Relaxed structures: Zn4SSe3

The S and Se atoms of Zn4SSe3 were arranged in different patterns on the sites that they share. All patterns used one cell of 16 atoms with 8 of these sites, and the atoms and the lattice relaxed.

Zn4SSe3 (Pmn21), relaxed in HSE06 (VASP):
{"group": "Pmn2_1", "cell": {"a": 7.951, "b": 6.886, "c": 6.52}, "sites": [["S", "2a", 0, 0.168, 0.8822], ["Se", "2a", 0, 0.8371, 0.382], ["Se", "4b", 0.2494, 0.6675, 0.8817], ["Zn", "2a", 0, 0.17, 0.5202], ["Zn", "2a", 0, 0.8455, 0.0032], ["Zn", "4b", 0.2427, 0.3284, 0.0031]]}

Zn4SSe3 (Pmc21), relaxed in HSE06 (VASP):
{"group": "Pmc2_1", "cell": {"a": 7.955, "b": 6.883, "c": 6.52}, "sites": [["S", "2a", 0, 0.1626, 0.8789], ["Se", "2b", 0.5, 0.1679, 0.877], ["Se", "4c", 0.2442, 0.3326, 0.3775], ["Zn", "2a", 0, 0.1552, 0.5155], ["Zn", "2b", 0.5, 0.1702, 0.4995], ["Zn", "4c", 0.2409, 0.3281, 0.9989]]}

Zn4SSe3 (Pmc21), relaxed in PBEsol (VASP):
{"group": "Pmc2_1", "cell": {"a": 7.867, "b": 6.803, "c": 6.454}, "sites": [["S", "2a", 0, 0.1625, 0.8789], ["Se", "2b", 0.5, 0.1685, 0.8767], ["Se", "4c", 0.2438, 0.3322, 0.3773], ["Zn", "2a", 0, 0.1541, 0.5169], ["Zn", "2b", 0.5, 0.1699, 0.4992], ["Zn", "4c", 0.2402, 0.3281, 0.9988]]}

Zn4SSe3 (Pmc21), relaxed in r2SCAN (VASP):
{"group": "Pmc2_1", "cell": {"a": 7.909, "b": 6.836, "c": 6.486}, "sites": [["S", "2a", 0, 0.1636, 0.8787], ["Se", "2b", 0.5, 0.1691, 0.877], ["Se", "4c", 0.2439, 0.3313, 0.3773], ["Zn", "2a", 0, 0.1531, 0.5163], ["Zn", "2b", 0.5, 0.1694, 0.4997], ["Zn", "4c", 0.2405, 0.3295, 0.9987]]}

Zn4SSe3 (Pm), relaxed in HSE06 (VASP):
{"group": "Pm", "cell": {"a": 6.523, "b": 3.975, "c": 6.888, "beta": 90.02}, "sites": [["S", "1a", 0.1204, 0, 0.8188], ["Se", "1a", 0.6241, 0, 0.1497], ["Se", "1b", 0.1229, 0.5, 0.3213], ["Se", "1b", 0.6221, 0.5, 0.6569], ["Zn", "1a", 0.0024, 0, 0.1434], ["Zn", "1a", 0.4824, 0, 0.8196], ["Zn", "1b", 0.002, 0.5, 0.6629], ["Zn", "1b", 0.5001, 0.5, 0.3205]]}

Zn4SSe3 (Pm), relaxed in r2SCAN (VASP):
{"group": "Pm", "cell": {"a": 6.489, "b": 3.951, "c": 6.843, "beta": 90.02}, "sites": [["S", "1a", 0.1203, 0, 0.8194], ["Se", "1a", 0.6244, 0, 0.1489], ["Se", "1b", 0.1232, 0.5, 0.3221], ["Se", "1b", 0.6221, 0.5, 0.6563], ["Zn", "1a", 0.0024, 0, 0.1442], ["Zn", "1a", 0.4817, 0, 0.8187], ["Zn", "1b", 0.0017, 0.5, 0.6641], ["Zn", "1b", 0.5004, 0.5, 0.3194]]}

Zn4SSe3 (Pc), relaxed in HSE06 (VASP):
{"group": "Pc", "cell": {"a": 6.523, "b": 7.954, "c": 6.884, "beta": 90.01}, "sites": [["S", "2a", 0.1211, 0.1216, 0.3197], ["Se", "2a", 0.122, 0.372, 0.8198], ["Se", "2a", 0.6227, 0.1224, 0.6509], ["Se", "2a", 0.6235, 0.3724, 0.1562], ["Zn", "2a", 0.002, 0.3666, 0.1607], ["Zn", "2a", 0.0025, 0.117, 0.6456], ["Zn", "2a", 0.483, 0.124, 0.32], ["Zn", "2a", 0.4995, 0.374, 0.8202]]}

Zn4SSe3 (Pc), relaxed in PBEsol (VASP):
{"group": "Pc", "cell": {"a": 6.456, "b": 7.865, "c": 6.802, "beta": 90.0}, "sites": [["S", "2a", 0.121, 0.1212, 0.3198], ["Se", "2a", 0.1221, 0.3718, 0.8197], ["Se", "2a", 0.623, 0.1222, 0.6507], ["Se", "2a", 0.624, 0.3722, 0.1563], ["Zn", "2a", 0.0023, 0.366, 0.1614], ["Zn", "2a", 0.0025, 0.1166, 0.6452], ["Zn", "2a", 0.4817, 0.1241, 0.32], ["Zn", "2a", 0.4996, 0.374, 0.82]]}

Zn4SSe3 (Pc), relaxed in r2SCAN (VASP):
{"group": "Pc", "cell": {"a": 6.489, "b": 7.903, "c": 6.838, "beta": 90.01}, "sites": [["S", "2a", 0.1212, 0.1215, 0.3204], ["Se", "2a", 0.1223, 0.3718, 0.8209], ["Se", "2a", 0.6229, 0.1222, 0.6499], ["Se", "2a", 0.6238, 0.3723, 0.1554], ["Zn", "2a", 0.0018, 0.3666, 0.1626], ["Zn", "2a", 0.0026, 0.1169, 0.6462], ["Zn", "2a", 0.4821, 0.1241, 0.3188], ["Zn", "2a", 0.4997, 0.3739, 0.8189]]}
